Relaxed structures: InAl5AsSb5

Biaxial strain was applied to InAl5AsSb5 in the (11-20) plane. Positive strain is tensile. Indices refer to the conventional cell of the ordered crystal (P3m1). The atoms and the rest of the lattice relaxed, so that the only stress is the imposed one.

InAl5AsSb5 (P3m1), relaxed in TM (VASP):
{"group": "P3m1", "cell": {"a": 4.339, "c": 21.195}, "sites": [["Al", "1a", 0, 0, 0.3304], ["Al", "1a", 0, 0, 0.8325], ["Al", "1b", "1/3", "2/3", 0.4977], ["Al", "1b", "1/3", "2/3", 0.9999], ["Al", "1c", "2/3", "1/3", 0.6651], ["As", "1a", 0, 0, 0.2151], ["In", "1c", "2/3", "1/3", 0.1744], ["Sb", "1a", 0, 0, 0.7071], ["Sb", "1b", "1/3", "2/3", 0.3723], ["Sb", "1b", "1/3", "2/3", 0.8744], ["Sb", "1c", "2/3", "1/3", 0.0415], ["Sb", "1c", "2/3", "1/3", 0.5397]]}

InAl5AsSb5 (P3m1), relaxed in HISS (our DFT code):
{"group": "P3m1", "cell": {"a": 4.337, "c": 21.221}, "sites": [["Al", "1a", 0, 0, 0.3302], ["Al", "1a", 0, 0, 0.8325], ["Al", "1b", "1/3", "2/3", 0], ["Al", "1b", "1/3", "2/3", 0.4976], ["Al", "1c", "2/3", "1/3", 0.6651], ["As", "1a", 0, 0, 0.2148], ["In", "1c", "2/3", "1/3", 0.1743], ["Sb", "1a", 0, 0, 0.7071], ["Sb", "1b", "1/3", "2/3", 0.3723], ["Sb", "1b", "1/3", "2/3", 0.8746], ["Sb", "1c", "2/3", "1/3", 0.0417], ["Sb", "1c", "2/3", "1/3", 0.5397]]}

InAl5AsSb5 (P3m1), relaxed in LDA (CP2K):
{"group": "P3m1", "cell": {"a": 4.309, "c": 21.052}, "sites": [["Al", "1a", 0, 0, 0.3307], ["Al", "1a", 0, 0, 0.8324], ["Al", "1b", "1/3", "2/3", 0.4979], ["Al", "1b", "1/3", "2/3", 0.9998], ["Al", "1c", "2/3", "1/3", 0.6651], ["As", "1a", 0, 0, 0.2151], ["In", "1c", "2/3", "1/3", 0.174], ["Sb", "1a", 0, 0, 0.707], ["Sb", "1b", "1/3", "2/3", 0.3725], ["Sb", "1b", "1/3", "2/3", 0.8743], ["Sb", "1c", "2/3", "1/3", 0.0412], ["Sb", "1c", "2/3", "1/3", 0.5398]]}

InAl5AsSb5 (P3m1), -1.5% biaxial strain in the (11-20) plane, relaxed in HSE06 (our DFT code):
{"group": "Cm", "cell": {"a": 7.432, "b": 4.399, "c": 20.986, "beta": 90.0}, "sites": [["Al", "2a", 0.1654, 0.5, 0.8327], ["Al", "2a", 0.1657, 0.5, 0.3308], ["Al", "2a", 0.3321, 0, 0.6654], ["Al", "2a", 0.4988, 0.5, 0.0001], ["Al", "2a", 0.4988, 0.5, 0.4981], ["As", "2a", 0.1674, 0.5, 0.2147], ["In", "2a", 0.3313, 0, 0.1746], ["Sb", "2a", 0.0013, 0, 0.8741], ["Sb", "2a", 0.0016, 0, 0.3721], ["Sb", "2a", 0.1681, 0.5, 0.7067], ["Sb", "2a", 0.3347, 0, 0.0411], ["Sb", "2a", 0.3348, 0, 0.5394]]}

InAl5AsSb5 (P3m1), -1.5% biaxial strain in the (11-20) plane, relaxed in PBEsol (our DFT code):
{"group": "Cm", "cell": {"a": 7.418, "b": 4.394, "c": 20.919, "beta": 90.0}, "sites": [["Al", "2a", 0.1652, 0.5, 0.8329], ["Al", "2a", 0.1657, 0.5, 0.3308], ["Al", "2a", 0.332, 0, 0.6655], ["Al", "2a", 0.4987, 0.5, 0.498], ["Al", "2a", 0.4987, 0.5, 0.0004], ["As", "2a", 0.1674, 0.5, 0.2145], ["In", "2a", 0.3311, 0, 0.1747], ["Sb", "2a", 0.0014, 0, 0.8741], ["Sb", "2a", 0.0019, 0, 0.3719], ["Sb", "2a", 0.1682, 0.5, 0.7067], ["Sb", "2a", 0.3349, 0, 0.5393], ["Sb", "2a", 0.3349, 0, 0.0412]]}

InAl5AsSb5 (P3m1), -1.5% biaxial strain in the (11-20) plane, relaxed in r2SCAN (our DFT code):
{"group": "Cm", "cell": {"a": 7.441, "b": 4.404, "c": 20.996, "beta": 90.0}, "sites": [["Al", "2a", 0.1654, 0.5, 0.8328], ["Al", "2a", 0.1656, 0.5, 0.3307], ["Al", "2a", 0.3321, 0, 0.6654], ["Al", "2a", 0.4988, 0.5, 0.498], ["Al", "2a", 0.4989, 0.5, 0.0003], ["As", "2a", 0.1673, 0.5, 0.2148], ["In", "2a", 0.3312, 0, 0.1747], ["Sb", "2a", 0.0014, 0, 0.8741], ["Sb", "2a", 0.0016, 0, 0.372], ["Sb", "2a", 0.1681, 0.5, 0.7067], ["Sb", "2a", 0.3348, 0, 0.5394], ["Sb", "2a", 0.3348, 0, 0.0411]]}

InAl5AsSb5 (P3m1), -1.5% biaxial strain in the (11-20) plane, relaxed in TM (VASP):
{"group": "Cm", "cell": {"a": 7.402, "b": 4.389, "c": 20.877, "beta": 90.0}, "sites": [["Al", "2a", 0.1646, 0.5, 0.8329], ["Al", "2a", 0.1658, 0.5, 0.3308], ["Al", "2a", 0.3314, 0, 0.6655], ["Al", "2a", 0.4983, 0.5, 0.4981], ["Al", "2a", 0.4987, 0.5, 0.0003], ["As", "2a", 0.1683, 0.5, 0.2146], ["In", "2a", 0.3319, 0, 0.1748], ["Sb", "2a", 0.0011, 0, 0.8741], ["Sb", "2a", 0.0022, 0, 0.3719], ["Sb", "2a", 0.1678, 0.5, 0.7067], ["Sb", "2a", 0.3347, 0, 0.5393], ["Sb", "2a", 0.3352, 0, 0.0411]]}

InAl5AsSb5 (P3m1), -1.5% biaxial strain in the (11-20) plane, relaxed in LDA (CP2K):
{"group": "Cm", "cell": {"a": 7.351, "b": 4.353, "c": 20.736, "beta": 90.0}, "sites": [["Al", "2a", 0.1654, 0.5, 0.8328], ["Al", "2a", 0.1657, 0.5, 0.3311], ["Al", "2a", 0.3321, 0, 0.6655], ["Al", "2a", 0.4988, 0.5, 0.4982], ["Al", "2a", 0.4989, 0.5, 0.0002], ["As", "2a", 0.1673, 0.5, 0.2147], ["In", "2a", 0.3311, 0, 0.1744], ["Sb", "2a", 0.0013, 0, 0.874], ["Sb", "2a", 0.0017, 0, 0.3721], ["Sb", "2a", 0.1681, 0.5, 0.7067], ["Sb", "2a", 0.3348, 0, 0.5394], ["Sb", "2a", 0.3349, 0, 0.0409]]}

InAl5AsSb5 (P3m1), +1.5% biaxial strain in the (11-20) plane, relaxed in HSE06 (our DFT code):
{"group": "Cm", "cell": {"a": 7.658, "b": 4.319, "c": 21.626, "beta": 90.0}, "sites": [["Al", "2a", 0.1657, 0.5, 0.3352], ["Al", "2a", 0.3323, 0, 0.1679], ["Al", "2a", 0.3325, 0, 0.6697], ["Al", "2a", 0.4989, 0.5, 0.0006], ["Al", "2a", 0.499, 0.5, 0.5025], ["As", "2a", 0.3341, 0, 0.7844], ["In", "2a", 0.1652, 0.5, 0.8259], ["Sb", "2a", 0.0011, 0, 0.1255], ["Sb", "2a", 0.0013, 0, 0.6272], ["Sb", "2a", 0.1677, 0.5, 0.9584], ["Sb", "2a", 0.1678, 0.5, 0.46], ["Sb", "2a", 0.3345, 0, 0.2927]]}

InAl5AsSb5 (P3m1), +1.5% biaxial strain in the (11-20) plane, relaxed in PBEsol (our DFT code):
{"group": "Cm", "cell": {"a": 7.643, "b": 4.308, "c": 21.556, "beta": 90.0}, "sites": [["Al", "2a", 0.1655, 0.5, 0.3352], ["Al", "2a", 0.3322, 0, 0.1679], ["Al", "2a", 0.3324, 0, 0.6698], ["Al", "2a", 0.4988, 0.5, 0.0004], ["Al", "2a", 0.4989, 0.5, 0.5026], ["As", "2a", 0.3341, 0, 0.7846], ["In", "2a", 0.1651, 0.5, 0.8259], ["Sb", "2a", 0.0012, 0, 0.1253], ["Sb", "2a", 0.0014, 0, 0.6274], ["Sb", "2a", 0.1678, 0.5, 0.9582], ["Sb", "2a", 0.1679, 0.5, 0.46], ["Sb", "2a", 0.3345, 0, 0.2927]]}

InAl5AsSb5 (P3m1), +1.5% biaxial strain in the (11-20) plane, relaxed in r2SCAN (our DFT code):
{"group": "Cm", "cell": {"a": 7.668, "b": 4.325, "c": 21.636, "beta": 90.0}, "sites": [["Al", "2a", 0.1657, 0.5, 0.3352], ["Al", "2a", 0.3323, 0, 0.1679], ["Al", "2a", 0.3325, 0, 0.6698], ["Al", "2a", 0.499, 0.5, 0.0005], ["Al", "2a", 0.499, 0.5, 0.5026], ["As", "2a", 0.334, 0, 0.7843], ["In", "2a", 0.1651, 0.5, 0.8258], ["Sb", "2a", 0.0011, 0, 0.1254], ["Sb", "2a", 0.0013, 0, 0.6274], ["Sb", "2a", 0.1678, 0.5, 0.9584], ["Sb", "2a", 0.1678, 0.5, 0.4601], ["Sb", "2a", 0.3345, 0, 0.2927]]}

InAl5AsSb5 (P3m1), +1.5% biaxial strain in the (11-20) plane, relaxed in TM (VASP):
{"group": "Cm", "cell": {"a": 7.627, "b": 4.294, "c": 21.513, "beta": 90.0}, "sites": [["Al", "2a", 0.1662, 0.5, 0.3352], ["Al", "2a", 0.3321, 0, 0.6698], ["Al", "2a", 0.3327, 0, 0.1679], ["Al", "2a", 0.4992, 0.5, 0.0005], ["Al", "2a", 0.4994, 0.5, 0.5026], ["As", "2a", 0.3321, 0, 0.7844], ["In", "2a", 0.1624, 0.5, 0.826], ["Sb", "2a", 0.0015, 0, 0.6273], ["Sb", "2a", 0.0019, 0, 0.1253], ["Sb", "2a", 0.1683, 0.5, 0.9583], ["Sb", "2a", 0.1687, 0.5, 0.46], ["Sb", "2a", 0.3355, 0, 0.2926]]}

InAl5AsSb5 (P3m1), +1.5% biaxial strain in the (11-20) plane, relaxed in LDA (CP2K):
{"group": "Cm", "cell": {"a": 7.575, "b": 4.271, "c": 21.368, "beta": 90.0}, "sites": [["Al", "2a", 0.1656, 0.5, 0.3351], ["Al", "2a", 0.3323, 0, 0.1679], ["Al", "2a", 0.3324, 0, 0.6695], ["Al", "2a", 0.4989, 0.5, 0.0005], ["Al", "2a", 0.499, 0.5, 0.5024], ["As", "2a", 0.3341, 0, 0.7845], ["In", "2a", 0.1651, 0.5, 0.8262], ["Sb", "2a", 0.0011, 0, 0.1254], ["Sb", "2a", 0.0013, 0, 0.6272], ["Sb", "2a", 0.1678, 0.5, 0.9585], ["Sb", "2a", 0.1679, 0.5, 0.46], ["Sb", "2a", 0.3345, 0, 0.2927]]}

InAl5AsSb5 (P3m1), +3% biaxial strain in the (11-20) plane, relaxed in HSE06 (our DFT code):
{"group": "Cm", "cell": {"a": 7.771, "b": 4.287, "c": 21.945, "beta": 90.0}, "sites": [["Al", "2a", 0.1648, 0.5, 0.3354], ["Al", "2a", 0.3314, 0, 0.1682], ["Al", "2a", 0.3317, 0, 0.6699], ["Al", "2a", 0.498, 0.5, 0.0008], ["Al", "2a", 0.4983, 0.5, 0.5027], ["As", "2a", 0.3348, 0, 0.7841], ["In", "2a", 0.1643, 0.5, 0.826], ["Sb", "2a", 0.0019, 0, 0.1253], ["Sb", "2a", 0.0022, 0, 0.627], ["Sb", "2a", 0.1685, 0.5, 0.9582], ["Sb", "2a", 0.1687, 0.5, 0.4598], ["Sb", "2a", 0.3353, 0, 0.2926]]}

InAl5AsSb5 (P3m1), +3% biaxial strain in the (11-20) plane, relaxed in PBEsol (our DFT code):
{"group": "Cm", "cell": {"a": 7.756, "b": 4.273, "c": 21.875, "beta": 90.0}, "sites": [["Al", "2a", 0.1646, 0.5, 0.3355], ["Al", "2a", 0.3312, 0, 0.1681], ["Al", "2a", 0.3316, 0, 0.67], ["Al", "2a", 0.4979, 0.5, 0.0007], ["Al", "2a", 0.4981, 0.5, 0.5028], ["As", "2a", 0.3349, 0, 0.7842], ["In", "2a", 0.164, 0.5, 0.8261], ["Sb", "2a", 0.0021, 0, 0.1251], ["Sb", "2a", 0.0024, 0, 0.6271], ["Sb", "2a", 0.1687, 0.5, 0.958], ["Sb", "2a", 0.1689, 0.5, 0.4598], ["Sb", "2a", 0.3355, 0, 0.2925]]}

InAl5AsSb5 (P3m1), +3% biaxial strain in the (11-20) plane, relaxed in r2SCAN (our DFT code):
{"group": "Cm", "cell": {"a": 7.781, "b": 4.293, "c": 21.956, "beta": 90.0}, "sites": [["Al", "2a", 0.1649, 0.5, 0.3355], ["Al", "2a", 0.3315, 0, 0.1682], ["Al", "2a", 0.3317, 0, 0.67], ["Al", "2a", 0.4982, 0.5, 0.0008], ["Al", "2a", 0.4983, 0.5, 0.5028], ["As", "2a", 0.3347, 0, 0.7839], ["In", "2a", 0.1641, 0.5, 0.8259], ["Sb", "2a", 0.0019, 0, 0.1253], ["Sb", "2a", 0.0022, 0, 0.6271], ["Sb", "2a", 0.1686, 0.5, 0.9582], ["Sb", "2a", 0.1687, 0.5, 0.4599], ["Sb", "2a", 0.3353, 0, 0.2926]]}

InAl5AsSb5 (P3m1), +3% biaxial strain in the (11-20) plane, relaxed in TM (VASP):
{"group": "Cm", "cell": {"a": 7.74, "b": 4.257, "c": 21.83, "beta": 90.0}, "sites": [["Al", "2a", 0.1639, 0.5, 0.3356], ["Al", "2a", 0.3306, 0, 0.1683], ["Al", "2a", 0.3315, 0, 0.67], ["Al", "2a", 0.4975, 0.5, 0.5029], ["Al", "2a", 0.4977, 0.5, 0.0009], ["As", "2a", 0.3363, 0, 0.7838], ["In", "2a", 0.1652, 0.5, 0.8259], ["Sb", "2a", 0.0019, 0, 0.1252], ["Sb", "2a", 0.0027, 0, 0.627], ["Sb", "2a", 0.1687, 0.5, 0.4598], ["Sb", "2a", 0.169, 0.5, 0.958], ["Sb", "2a", 0.3352, 0, 0.2925]]}

InAl5AsSb5 (P3m1), +3% biaxial strain in the (11-20) plane, relaxed in HISS (our DFT code):
{"group": "Cm", "cell": {"a": 7.737, "b": 4.269, "c": 21.858, "beta": 90.0}, "sites": [["Al", "2a", 0.1649, 0.5, 0.3354], ["Al", "2a", 0.3314, 0, 0.168], ["Al", "2a", 0.3318, 0, 0.6702], ["Al", "2a", 0.498, 0.5, 0.0005], ["Al", "2a", 0.4983, 0.5, 0.5029], ["As", "2a", 0.3348, 0, 0.7844], ["In", "2a", 0.1643, 0.5, 0.826], ["Sb", "2a", 0.0018, 0, 0.1251], ["Sb", "2a", 0.0022, 0, 0.6273], ["Sb", "2a", 0.1684, 0.5, 0.9578], ["Sb", "2a", 0.1688, 0.5, 0.4599], ["Sb", "2a", 0.3353, 0, 0.2925]]}

InAl5AsSb5 (P3m1), +3% biaxial strain in the (11-20) plane, relaxed in LDA (CP2K):
{"group": "Cm", "cell": {"a": 7.687, "b": 4.239, "c": 21.683, "beta": 90.0}, "sites": [["Al", "2a", 0.1648, 0.5, 0.3354], ["Al", "2a", 0.3314, 0, 0.1682], ["Al", "2a", 0.3317, 0, 0.6698], ["Al", "2a", 0.498, 0.5, 0.0008], ["Al", "2a", 0.4983, 0.5, 0.5026], ["As", "2a", 0.3349, 0, 0.7841], ["In", "2a", 0.164, 0.5, 0.8264], ["Sb", "2a", 0.0019, 0, 0.1253], ["Sb", "2a", 0.0023, 0, 0.627], ["Sb", "2a", 0.1685, 0.5, 0.9583], ["Sb", "2a", 0.1688, 0.5, 0.4598], ["Sb", "2a", 0.3353, 0, 0.2925]]}

InAl5AsSb5 (P3m1), +3% biaxial strain in the (11-20) plane, other dimensions held, relaxed in HSE06 (our DFT code):
{"group": "Cm", "cell": {"a": 7.771, "b": 4.356, "c": 21.945, "beta": 90.0}, "sites": [["Al", "2a", 0.1655, 0.5, 0.3353], ["Al", "2a", 0.3321, 0, 0.168], ["Al", "2a", 0.3323, 0, 0.6697], ["Al", "2a", 0.4988, 0.5, 0.0007], ["Al", "2a", 0.4989, 0.5, 0.5025], ["As", "2a", 0.3343, 0, 0.7842], ["In", "2a", 0.1652, 0.5, 0.8257], ["Sb", "2a", 0.0012, 0, 0.1255], ["Sb", "2a", 0.0014, 0, 0.6272], ["Sb", "2a", 0.1678, 0.5, 0.9584], ["Sb", "2a", 0.1679, 0.5, 0.46], ["Sb", "2a", 0.3346, 0, 0.2928]]}

InAl5AsSb5 (P3m1), +3% biaxial strain in the (11-20) plane, other dimensions held, relaxed in PBEsol (our DFT code):
{"group": "Cm", "cell": {"a": 7.756, "b": 4.348, "c": 21.875, "beta": 90.0}, "sites": [["Al", "2a", 0.1654, 0.5, 0.3353], ["Al", "2a", 0.3321, 0, 0.168], ["Al", "2a", 0.3322, 0, 0.6698], ["Al", "2a", 0.4988, 0.5, 0.0005], ["Al", "2a", 0.4988, 0.5, 0.5026], ["As", "2a", 0.3343, 0, 0.7843], ["In", "2a", 0.1652, 0.5, 0.8258], ["Sb", "2a", 0.0013, 0, 0.1254], ["Sb", "2a", 0.0015, 0, 0.6274], ["Sb", "2a", 0.1679, 0.5, 0.9582], ["Sb", "2a", 0.168, 0.5, 0.4601], ["Sb", "2a", 0.3346, 0, 0.2927]]}

InAl5AsSb5 (P3m1), +3% biaxial strain in the (11-20) plane, other dimensions held, relaxed in r2SCAN (our DFT code):
{"group": "Cm", "cell": {"a": 7.781, "b": 4.362, "c": 21.956, "beta": 90.0}, "sites": [["Al", "2a", 0.1655, 0.5, 0.3353], ["Al", "2a", 0.3322, 0, 0.168], ["Al", "2a", 0.3323, 0, 0.6698], ["Al", "2a", 0.4989, 0.5, 0.0006], ["Al", "2a", 0.4989, 0.5, 0.5026], ["As", "2a", 0.3342, 0, 0.784], ["In", "2a", 0.1651, 0.5, 0.8257], ["Sb", "2a", 0.0012, 0, 0.1255], ["Sb", "2a", 0.0013, 0, 0.6273], ["Sb", "2a", 0.1679, 0.5, 0.9584], ["Sb", "2a", 0.1679, 0.5, 0.4601], ["Sb", "2a", 0.3346, 0, 0.2928]]}

InAl5AsSb5 (P3m1), +3% biaxial strain in the (11-20) plane, other dimensions held, relaxed in TM (VASP):
{"group": "Cm", "cell": {"a": 7.74, "b": 4.338, "c": 21.83, "beta": 90.0}, "sites": [["Al", "2a", 0.1649, 0.5, 0.3354], ["Al", "2a", 0.3316, 0, 0.1681], ["Al", "2a", 0.3323, 0, 0.6697], ["Al", "2a", 0.4984, 0.5, 0.5027], ["Al", "2a", 0.4987, 0.5, 0.0007], ["As", "2a", 0.3354, 0, 0.784], ["In", "2a", 0.1661, 0.5, 0.8256], ["Sb", "2a", 0.001, 0, 0.1255], ["Sb", "2a", 0.0016, 0, 0.6273], ["Sb", "2a", 0.1677, 0.5, 0.4601], ["Sb", "2a", 0.1681, 0.5, 0.9583], ["Sb", "2a", 0.3342, 0, 0.2928]]}

InAl5AsSb5 (P3m1), +3% biaxial strain in the (11-20) plane, other dimensions held, relaxed in LDA (CP2K):
{"group": "Cm", "cell": {"a": 7.687, "b": 4.309, "c": 21.683, "beta": 90.0}, "sites": [["Al", "2a", 0.1655, 0.5, 0.3352], ["Al", "2a", 0.3321, 0, 0.168], ["Al", "2a", 0.3323, 0, 0.6696], ["Al", "2a", 0.4988, 0.5, 0.0006], ["Al", "2a", 0.4989, 0.5, 0.5025], ["As", "2a", 0.3343, 0, 0.7843], ["In", "2a", 0.1651, 0.5, 0.8261], ["Sb", "2a", 0.0012, 0, 0.1255], ["Sb", "2a", 0.0014, 0, 0.6272], ["Sb", "2a", 0.1678, 0.5, 0.9585], ["Sb", "2a", 0.168, 0.5, 0.46], ["Sb", "2a", 0.3346, 0, 0.2927]]}
